Relaxed structures: Ru3PtGeSi3

The outermost plane of Si on both faces of a (110) film of Ru3PtGeSi3 was replaced by V, Ga or Pb. The film has 40 atoms in its cell. They relaxed, at the in-plane lattice that an earlier step gave it.

A (110) film of Ru3PtGeSi3, about 11 Å thick, relaxed in PBEsol:
40
Lattice="11.6964 0 0 0 4.2286 0 0 0 21.4577" pbc="T T F"
Ge 4.324 0 6.162
Si 10.408 0 6.421
Si 1.489 0 6.549
Si 7.177 0 6.459
Ru 5.877 2.114 6.617
Pt 8.803 2.114 6.576
Ru 2.897 2.114 6.653
Ru 11.671 2.114 6.681
Pt 8.794 0 8.637
Si 1.475 2.114 8.61
Ge 4.367 2.114 8.588
Si 7.215 2.114 8.554
Si 10.343 2.114 8.601
Ru 2.849 0 8.685
Ru 5.947 0 8.669
Ru 11.639 0 8.696
Si 1.473 0 10.729
Ge 4.364 0 10.729
Si 7.226 0 10.729
Si 10.333 0 10.729
Ru 2.849 2.114 10.729
Ru 5.943 2.114 10.729
Pt 8.783 2.114 10.729
Ru 11.646 2.114 10.729
Ru 2.849 0 12.773
Ru 5.947 0 12.789
Pt 8.794 0 12.821
Ru 11.639 0 12.761
Si 1.475 2.114 12.848
Ge 4.367 2.114 12.869
Si 7.215 2.114 12.903
Si 10.343 2.114 12.856
Ru 2.897 2.114 14.805
Ru 5.877 2.114 14.84
Ru 11.671 2.114 14.777
Si 1.489 0 14.909
Pt 8.803 2.114 14.882
Si 7.177 0 14.998
Si 10.408 0 15.036
Ge 4.324 0 15.296

A (110) film of Ru3PtGeSi3, about 11 Å thick, with V for the outermost Si, spin-polarized, relaxed in PBEsol:
40
Lattice="11.6964 0 0 0 4.2286 0 0 0 22.135" pbc="T T F"
Ge 4.349 0 6.482
V 7.145 0 6.796
V 10.38 0 6.783
V 1.535 0 6.876
Pt 8.774 2.114 6.937
Ru 2.921 2.114 7.013
Ru 5.828 2.114 6.994
Ru 11.687 2.114 7.005
Si 1.456 2.114 8.926
Si 7.265 2.114 8.857
Si 10.304 2.114 8.889
Ru 2.854 0 9.032
Ru 5.928 0 9.021
Pt 8.789 0 9.047
Ru 11.665 0 9.006
Ge 4.364 2.114 8.981
Si 1.48 0 11.067
Ge 4.367 0 11.067
Si 7.205 0 11.067
Si 10.387 0 11.067
Ru 2.852 2.114 11.067
Ru 5.946 2.114 11.067
Pt 8.791 2.114 11.067
Ru 11.654 2.114 11.067
Ru 2.854 0 13.103
Ru 5.928 0 13.114
Pt 8.789 0 13.088
Ru 11.665 0 13.129
Si 1.456 2.114 13.209
Ge 4.364 2.114 13.154
Si 10.304 2.114 13.246
Si 7.265 2.114 13.278
Ru 2.921 2.114 15.122
Ru 5.828 2.114 15.141
Ru 11.687 2.114 15.13
Pt 8.774 2.114 15.198
V 1.535 0 15.259
V 7.145 0 15.339
V 10.38 0 15.352
Ge 4.349 0 15.653

A (110) film of Ru3PtGeSi3, about 11 Å thick, with Ga for the outermost Si, relaxed in PBEsol:
40
Lattice="11.6964 0 0 0 4.2286 0 0 0 22.135" pbc="T T F"
Ga 7.253 0 6.529
Ga 10.318 0 6.547
Ga 1.467 0 6.597
Ge 4.326 0 6.616
Ru 5.832 2.114 6.948
Ru 0.007 2.114 6.997
Ru 2.923 2.114 6.974
Pt 8.787 2.114 7.013
Si 1.485 2.114 8.903
Ge 4.354 2.114 8.94
Si 7.174 2.114 8.859
Si 10.396 2.114 8.91
Ru 5.929 0 9.042
Ru 2.876 0 9.062
Pt 8.795 0 9.109
Ru 11.67 0 9.094
Si 1.457 0 11.067
Ge 4.355 0 11.067
Si 7.202 0 11.067
Si 10.377 0 11.067
Ru 2.818 2.114 11.067
Ru 5.957 2.114 11.067
Pt 8.796 2.114 11.067
Ru 11.634 2.114 11.067
Pt 8.795 0 13.026
Ru 11.67 0 13.041
Ru 2.876 0 13.073
Ru 5.929 0 13.093
Si 1.485 2.114 13.232
Ge 4.354 2.114 13.195
Si 10.396 2.114 13.225
Si 7.174 2.114 13.276
Ru 0.007 2.114 15.138
Pt 8.787 2.114 15.122
Ru 2.923 2.114 15.161
Ru 5.832 2.114 15.187
Ga 1.467 0 15.538
Ge 4.326 0 15.519
Ga 7.253 0 15.606
Ga 10.318 0 15.588

A (110) film of Ru3PtGeSi3, about 11 Å thick, with Pb for the outermost Si, relaxed in PBEsol:
40
Lattice="11.6964 0 0 0 4.2286 0 0 0 22.135" pbc="T T F"
Pb 7.083 0 5.583
Pb 10.177 0 5.886
Pb 1.559 0 6.09
Ge 4.432 0 6.83
Ru 0.022 2.114 6.971
Ru 2.978 2.114 7.005
Ru 5.84 2.114 6.993
Pt 8.746 2.114 7.139
Si 1.486 2.114 8.886
Si 7.171 2.114 8.899
Si 10.419 2.114 8.891
Ge 4.359 2.114 9.004
Ru 2.884 0 9.056
Ru 5.932 0 9.064
Pt 8.812 0 9.148
Ru 11.69 0 9.08
Si 1.44 0 11.067
Ge 4.361 0 11.067
Si 7.227 0 11.067
Si 10.41 0 11.067
Ru 2.794 2.114 11.067
Ru 5.962 2.114 11.067
Pt 8.792 2.114 11.067
Ru 11.609 2.114 11.067
Pt 8.812 0 12.987
Ru 2.884 0 13.079
Ru 5.932 0 13.071
Ru 11.69 0 13.055
Ge 4.359 2.114 13.131
Si 1.486 2.114 13.249
Si 7.171 2.114 13.236
Si 10.419 2.114 13.244
Pt 8.746 2.114 14.996
Ru 2.978 2.114 15.13
Ru 5.84 2.114 15.142
Ru 0.022 2.114 15.164
Ge 4.432 0 15.305
Pb 1.559 0 16.045
Pb 10.177 0 16.249
Pb 7.083 0 16.552
